Relaxed structures: InAl6P4As3

In InAl6P4As3, one P atom in 12 (site 3 of 4) was replaced by Si, S or Ge. All runs used one cell of 42 atoms, in which the atoms and the lattice relaxed.

Si substituting for P (site 3 of 4) in InAl6P4As3 (R3m), 1 in 12, relaxed in r2SCAN:
42
Lattice="-5.9691 -3.4463 0.0007 -0.0005 -6.8916 0.0003 1.9878 1.1477 22.8166" pbc="T T T"
As 0 0 2.349
As -3.981 -6.892 2.352
As -1.99 -3.447 2.352
Al -1.99 -5.744 3.187
Al -3.981 -2.298 3.187
Al -0.001 -2.296 3.186
As -1.987 -5.746 5.642
As -3.984 -2.3 5.642
As -0.001 -2.293 5.642
Al -3.975 -4.598 6.485
Al -0.001 -4.589 6.485
Al -1.995 -1.152 6.485
P -3.983 -4.594 8.834
P -0.001 -4.598 8.833
P -1.988 -1.148 8.834
In -3.981 -6.893 9.858
In -1.991 -3.447 9.858
In -0.001 0 9.895
P -3.981 -6.892 12.408
P -1.991 -3.447 12.407
Si -0.001 -0.001 12.425
Al -2.02 -5.728 13.17
Al -3.953 -2.282 13.169
Al -0.002 -2.33 13.17
P -2.005 -5.736 15.563
P -3.967 -2.29 15.562
P -0.001 -2.314 15.562
Al -3.987 -4.591 16.293
Al -0.001 -4.603 16.292
Al -1.984 -1.145 16.293
As -3.984 -4.593 18.759
As -0.001 -4.599 18.758
As -1.988 -1.148 18.758
Al -3.981 -6.893 19.588
Al -1.991 -3.447 19.588
Al -0.001 -0.001 19.597
P -3.981 -6.892 21.969
P -1.991 -3.447 21.969
P -0.002 -0.001 21.975
Al -1.993 -5.743 22.708
Al -3.98 -2.298 22.706
Al -0.002 -2.299 22.708

Si substituting for P (site 3 of 4) in InAl6P4As3 (R3m), 1 in 12, relaxed in PBEsol (doubtful: it relaxed to a cell whose proportions differ from the given one's by over 8%):
42
Lattice="-5.961 -3.4416 0.0009 -0.0007 -6.882 0.0005 1.9844 1.1457 22.7582" pbc="T T T"
As -3.975 -6.883 2.346
As -1.988 -3.442 2.345
As 0 0 2.341
Al -1.987 -5.737 3.183
Al -3.976 -2.295 3.183
Al -0.001 -2.293 3.182
As -1.983 -5.738 5.636
As -3.979 -2.297 5.636
As -0.001 -2.289 5.636
Al -3.969 -4.592 6.482
Al -0.001 -4.582 6.481
Al -1.993 -1.151 6.481
P -3.979 -4.587 8.827
P -0.002 -4.593 8.827
P -1.985 -1.146 8.827
In -3.976 -6.883 9.838
In -1.989 -3.442 9.838
In -0.001 -0.001 9.876
P -3.976 -6.883 12.375
P -1.989 -3.443 12.374
Si -0.002 -0.001 12.4
Al -2.019 -5.72 13.126
Al -3.946 -2.278 13.125
Al -0.003 -2.329 13.126
P -2.003 -5.727 15.517
P -3.961 -2.287 15.516
P -0.002 -2.312 15.516
Al -3.984 -4.585 16.239
Al -0.002 -4.598 16.238
Al -1.981 -1.143 16.238
As -3.98 -4.587 18.704
As -0.002 -4.594 18.703
As -1.985 -1.146 18.703
Al -3.976 -6.883 19.534
Al -1.989 -3.442 19.534
Al -0.002 -0.001 19.545
P -3.976 -6.883 21.912
P -1.989 -3.443 21.912
P -0.002 -0.001 21.92
Al -1.991 -5.736 22.645
Al -3.975 -2.295 22.642
Al -0.002 -2.297 22.644

S substituting for P (site 3 of 4) in InAl6P4As3 (R3m), 1 in 12, spin-polarized, relaxed in r2SCAN:
42
Lattice="-5.9701 -3.4468 0.0051 -0.0053 -6.8846 0.0025 1.9755 1.1406 22.7253" pbc="T T T"
As 0.003 0.002 2.346
As -3.982 -6.887 2.355
As -1.99 -3.443 2.352
Al -1.991 -5.739 3.18
Al -3.98 -2.298 3.182
Al -0.001 -2.293 3.178
As -1.994 -5.741 5.644
As -3.984 -2.3 5.646
As -0.004 -2.294 5.642
Al -3.984 -4.596 6.467
Al -0.007 -4.59 6.465
Al -1.994 -1.151 6.466
P -3.964 -4.608 8.833
P -0.008 -4.567 8.831
P -2.012 -1.162 8.834
In -0.001 0 9.692
In -3.988 -6.891 9.829
In -1.997 -3.446 9.826
P -3.998 -6.893 12.376
P -2.003 -3.454 12.373
S -0.014 -0.008 12.396
Al -2.053 -5.724 13.145
Al -0.019 -2.353 13.142
Al -3.95 -2.28 13.139
P -1.999 -5.748 15.487
P -3.997 -2.308 15.483
P -0.013 -2.295 15.485
Al -3.992 -4.601 16.225
Al -0.016 -4.595 16.222
Al -2.005 -1.157 16.222
As -3.992 -4.6 18.673
As -0.015 -4.595 18.671
As -2.003 -1.157 18.671
Al -3.996 -6.895 19.514
Al -2.005 -3.451 19.512
Al -0.013 -0.007 19.506
P -3.997 -6.895 21.885
P -2.005 -3.452 21.883
P -0.014 -0.008 21.879
Al -2.008 -5.747 22.62
Al -3.994 -2.306 22.616
Al -0.016 -2.303 22.617

S substituting for P (site 3 of 4) in InAl6P4As3 (R3m), 1 in 12, spin-polarized, relaxed in PBEsol (doubtful: it relaxed to a cell whose proportions differ from the given one's by over 8%):
42
Lattice="-5.9651 -3.4438 0.0056 -0.0065 -6.8763 0.0029 1.9724 1.1382 22.6616" pbc="T T T"
As -3.979 -6.879 2.348
As -1.988 -3.438 2.345
As 0.003 0.002 2.339
Al -1.991 -5.732 3.174
Al -3.976 -2.295 3.176
Al -0.001 -2.29 3.171
As -1.994 -5.734 5.637
As -3.98 -2.298 5.639
As -0.005 -2.292 5.634
Al -3.983 -4.591 6.46
Al -0.009 -4.586 6.457
Al -1.992 -1.15 6.459
P -3.962 -4.604 8.824
P -0.01 -4.562 8.821
P -2.011 -1.161 8.824
In -0.002 -0.001 9.675
In -3.987 -6.884 9.807
In -1.997 -3.443 9.804
P -3.997 -6.885 12.339
P -2.003 -3.452 12.337
S -0.014 -0.009 12.346
Al -2.048 -5.723 13.099
Al -3.952 -2.282 13.092
Al -0.021 -2.345 13.096
P -1.997 -5.744 15.441
P -3.996 -2.308 15.436
P -0.014 -2.29 15.438
Al -3.988 -4.598 16.17
Al -0.017 -4.588 16.167
Al -2.006 -1.158 16.167
As -3.989 -4.596 18.616
As -0.016 -4.59 18.614
As -2.002 -1.157 18.614
Al -0.014 -0.008 19.448
Al -3.995 -6.889 19.459
Al -2.004 -3.448 19.456
P -3.996 -6.888 21.826
P -2.004 -3.449 21.823
P -0.015 -0.009 21.818
Al -3.993 -2.306 22.547
Al -0.018 -2.301 22.548
Al -2.008 -5.742 22.551

Ge substituting for P (site 3 of 4) in InAl6P4As3 (R3m), 1 in 12, relaxed in r2SCAN:
42
Lattice="-5.9721 -3.448 0.0007 -0.0005 -6.895 0.0004 1.9887 1.1482 22.8243" pbc="T T T"
As 0 0 2.349
As -3.983 -6.895 2.353
As -1.991 -3.448 2.353
Al -1.99 -5.747 3.187
Al -3.983 -2.299 3.187
Al -0.001 -2.297 3.186
As -1.987 -5.749 5.642
As -3.986 -2.302 5.642
As -0.001 -2.293 5.642
Al -3.976 -4.601 6.483
Al -0.001 -4.59 6.483
Al -1.997 -1.153 6.483
P -3.981 -4.598 8.832
P -0.001 -4.596 8.832
P -1.993 -1.151 8.832
In -3.983 -6.896 9.855
In -1.992 -3.449 9.854
In -0.001 0 9.876
P -3.983 -6.896 12.408
P -1.992 -3.449 12.408
Ge -0.001 -0.001 12.437
Al -2.035 -5.723 13.182
Al -3.941 -2.275 13.181
Al -0.002 -2.348 13.182
P -2.007 -5.738 15.572
P -3.968 -2.291 15.572
P -0.001 -2.316 15.572
Al -3.99 -4.594 16.303
Al -0.001 -4.605 16.303
Al -1.985 -1.146 16.303
As -3.987 -4.595 18.768
As -0.002 -4.602 18.768
As -1.988 -1.148 18.768
Al -3.983 -6.896 19.597
Al -1.992 -3.449 19.597
Al -0.002 -0.001 19.607
P -3.983 -6.896 21.977
P -1.992 -3.449 21.977
P -0.002 -0.001 21.984
Al -1.994 -5.746 22.717
Al -3.982 -2.299 22.715
Al -0.002 -2.301 22.717

Ge substituting for P (site 3 of 4) in InAl6P4As3 (R3m), 1 in 12, relaxed in PBEsol (doubtful: it relaxed to a cell whose proportions differ from the given one's by over 8%):
42
Lattice="-5.9642 -3.4435 0.001 -0.0007 -6.8857 0.0005 1.9853 1.1462 22.7673" pbc="T T T"
As -3.978 -6.886 2.347
As -1.989 -3.444 2.346
As 0 0 2.341
Al -1.988 -5.74 3.182
Al -3.978 -2.297 3.182
Al -0.001 -2.294 3.182
As -1.983 -5.742 5.636
As -3.982 -2.299 5.636
As -0.001 -2.289 5.635
Al -3.97 -4.595 6.479
Al -0.001 -4.582 6.479
Al -1.996 -1.152 6.479
P -3.978 -4.592 8.825
P -0.002 -4.591 8.825
P -1.99 -1.149 8.825
In -3.978 -6.887 9.834
In -1.99 -3.444 9.834
In -0.001 -0.001 9.857
P -3.979 -6.887 12.375
P -1.99 -3.445 12.374
Ge -0.002 -0.001 12.415
Al -2.037 -5.713 13.14
Al -3.932 -2.27 13.139
Al -0.003 -2.35 13.14
P -2.006 -5.73 15.528
P -3.962 -2.287 15.528
P -0.002 -2.315 15.528
Al -3.986 -4.587 16.251
Al -0.002 -4.601 16.25
Al -1.981 -1.144 16.25
As -3.983 -4.589 18.715
As -0.002 -4.597 18.714
As -1.986 -1.147 18.714
Al -3.979 -6.887 19.544
Al -1.99 -3.444 19.544
Al -0.002 -0.001 19.557
P -3.979 -6.887 21.922
P -1.99 -3.445 21.921
P -0.002 -0.001 21.931
Al -1.992 -5.739 22.655
Al -3.977 -2.296 22.652
Al -0.002 -2.298 22.655
